Relaxed structures: PdPtGe

In PdPtGe, a fraction x of the Ge atoms was replaced by Si. Every composition used one cell of 9 atoms with 3 of these sites, and the atoms and the lattice relaxed.

Pd3Pt3SiGe2 (Pm), relaxed in r2SCAN:
{"group": "Pm", "cell": {"a": 6.485, "b": 3.642, "c": 6.568, "beta": 119.13}, "sites": [["Ge", "1a", 0.3293, 0, 0.6629], ["Ge", "1b", 0.9954, 0.5, 0.0034], ["Pd", "1a", 0.2624, 0, 0.9959], ["Pd", "1b", 0.0021, 0.5, 0.6093], ["Pd", "1b", 0.6077, 0.5, 0.0205], ["Pt", "1a", 0.7304, 0, 0.7301], ["Pt", "1a", 0.9925, 0, 0.2723], ["Pt", "1b", 0.4209, 0.5, 0.3717], ["Si", "1a", 0.6594, 0, 0.3339]]}

Pd3Pt3Si2Ge (Pm), relaxed in r2SCAN:
{"group": "Pm", "cell": {"a": 6.485, "b": 3.593, "c": 6.487, "beta": 119.29}, "sites": [["Ge", "1a", 0.3321, 0, 0.659], ["Pd", "1a", 0.9987, 0, 0.2605], ["Pd", "1b", 0.6273, 0.5, 0.0387], ["Pd", "1b", 0.9826, 0.5, 0.594], ["Pt", "1a", 0.2623, 0, 0.9951], ["Pt", "1a", 0.7394, 0, 0.7408], ["Pt", "1b", 0.3963, 0.5, 0.3813], ["Si", "1a", 0.6609, 0, 0.3348], ["Si", "1b", 0.0004, 0.5, 0.996]]}

PdPtSi (Pm), relaxed in PBEsol:
{"group": "Pm", "cell": {"a": 6.374, "b": 3.56, "c": 6.418, "beta": 119.04}, "sites": [["Pd", "1a", 0.0173, 0, 0.6184], ["Pd", "1a", 0.6061, 0, 0.0063], ["Pd", "1b", 0.2625, 0.5, 0.9954], ["Pt", "1a", 0.3964, 0, 0.3813], ["Pt", "1b", 0.7338, 0.5, 0.7346], ["Pt", "1b", 0.9969, 0.5, 0.2688], ["Si", "1a", 0.9959, 0, 0.0005], ["Si", "1b", 0.332, 0.5, 0.6619], ["Si", "1b", 0.659, 0.5, 0.3329]]}

PdPtSi (Pm), relaxed in r2SCAN:
{"group": "Pm", "cell": {"a": 6.353, "b": 3.616, "c": 6.397, "beta": 118.33}, "sites": [["Pd", "1a", 0.2608, 0, 0.9944], ["Pd", "1b", 0.0284, 0.5, 0.6235], ["Pd", "1b", 0.6077, 0.5, 0.0116], ["Pt", "1a", 0.7335, 0, 0.7339], ["Pt", "1a", 0.9942, 0, 0.2677], ["Pt", "1b", 0.3959, 0.5, 0.3793], ["Si", "1a", 0.3306, 0, 0.6575], ["Si", "1a", 0.6548, 0, 0.3318], ["Si", "1b", 0.994, 0.5, 0.0002]]}
